WNb5Al2 (P-4m2)

This crystal was derived from WMo5Al2 (P-4m2) by replacing Mo by Nb.

Method
The geometry is from r2SCAN (500 eV cutoff) under symmetry constraints. Values from the hybrid HSE06, PBEsol and the machine-learned potential PET-OMat-S follow a separate relaxation.

Computing times, on virtual CPUs of a shared AMD EPYC server
Method | k-points | One run
r2SCAN | 8×8×8 | 87 s on 1 CPU
PBEsol | 8×8×8 | 46 s on 1 CPU
r2SCAN+D3(BJ) | 8×8×8 | 56 s on 1 CPU
HSEsol | 7×7×7 | 54 s on 6 CPUs
HSE06 | 7×7×7 | 58 s on 6 CPUs
PET-OMat-S | n/a | under 1 s on 1 CPU
One run is the wall time to compute the 8-atom cell from scratch, at fixed geometry with those k-points, plus any analysis of its bands, orbitals and charges, which differs between methods.

HSE06 tends to make a metal's bands too wide and its moments too large, so a GGA is often nearer to measurement. The density of states is a broadened average over interpolated bands, and can be 20% or more from the value at the Fermi level itself.

Structure
Tetragonal, P-4m2 (No. 115), with a = 5.109 Å, c = 5.224 Å
Al 2g (1/2, 0, 0.251)
Nb 1d (0, 0, 1/2), 4k (0.242, 1/2, 0.243)
W 1a (0, 0, 0)

Properties
Formation energy (eV/atom): r2SCAN gives −0.195, HSE06 gives −0.203, PBEsol gives −0.159, PET-OMat-S gives −0.158
Volume per atom (Å³): r2SCAN gives 17.04, HSE06 gives 16.88, PBEsol gives 16.68, PET-OMat-S gives 17.29
Bulk modulus (GPa): PET-OMat-S gives 160
Density of states at E_F (states/eV per atom): r2SCAN gives 1.18, HSE06 gives 0.77, PBEsol gives 1.31

It has no band gap in r2SCAN, and the states at the Fermi level are mainly Nb d. It has none in HSEsol or HSE06 either.

Stability
At 0 K, PET-OMat-S finds no imaginary vibration in a supercell of 64 atoms.